Crystal record: Ru3IrS8 (R-3)

Ru3IrS8 was modelled from IrO2 (Pa-3) by replacing O by S, then replacing 75% of the Ir by Ru in an ordered pattern.

We optimised the atoms and lattice with plane-wave r2SCAN in our DFT code, keeping the symmetry. We then ran the hybrid HSE06 (our DFT code) on the result. For comparison we relaxed it with PBEsol (our DFT code) and the machine-learned potential MACE-MPA-0.

Computing times, on virtual CPUs of a shared AMD EPYC server
Method | k-points | One run
r2SCAN (our DFT code) | 6×6×6 | 60 s on 1 CPU
r2SCAN (VASP) | 6×6×6 | not given
PBEsol (our DFT code) | 6×6×6 | 28 s on 1 CPU
revTPSS (VASP) | 6×6×6 | not given
TASK (VASP) | 6×6×6 | not given
HSE06 (our DFT code) | 6×6×6 | 1.9 min on 6 CPUs
MACE-MPA-0 | n/a | under 1 s on 1 CPU
One run is the wall time to compute the 12-atom cell from scratch, at fixed geometry with those k-points, plus any analysis of its bands, orbitals and charges, which differs between methods.

The formation energy's elemental references include the S8 molecule. HSE06 tends to make a metal's bands too wide and its moments too large, so a GGA is often nearer to measurement. The density of states is a broadened average over interpolated bands, and can be 20% or more from the value at the Fermi level itself.

The crystal is trigonal (R-3). Its primitive cell in extended XYZ format, in Å:
12
Lattice="5.6423 0.0075 -0.0075 0.0075 5.6423 0.0075 -0.0075 0.0075 5.6423" pbc="T T T"
S 2.164 2.148 2.141
S 3.478 3.509 3.501
S 0.677 3.509 4.989
S 4.966 2.148 0.653
S 4.958 0.668 3.494
S 0.684 4.989 2.148
S 3.48 4.995 0.655
S 2.162 0.663 4.987
Ru 0 0 0
Ru 2.817 0.008 2.817
Ru 2.825 2.825 0
Ir 0 2.825 2.825

At 0 K, PBEsol finds no imaginary vibration at the zone centre.

Formation energy (eV/atom): r2SCAN gives −0.653, PBEsol gives −0.662, MACE-MPA-0 gives −0.524
Volume per atom (Å³): r2SCAN gives 14.97, PBEsol gives 14.58, MACE-MPA-0 gives 15.30
Bulk modulus (GPa): PBEsol gives 195, MACE-MPA-0 gives 231
Density of states within 0.4 eV of E_F (states/eV per atom): r2SCAN gives 0.34, HSE06 gives 0.27, PBEsol gives 0.33
Shear modulus (GPa): PBEsol gives 132, MACE-MPA-0 gives 133
Debye temperature from elasticity (K): PBEsol gives 580, MACE-MPA-0 gives 589

It has no band gap in r2SCAN, and the states at the Fermi level are mainly S p and Ru d. It has none in HSE06 either.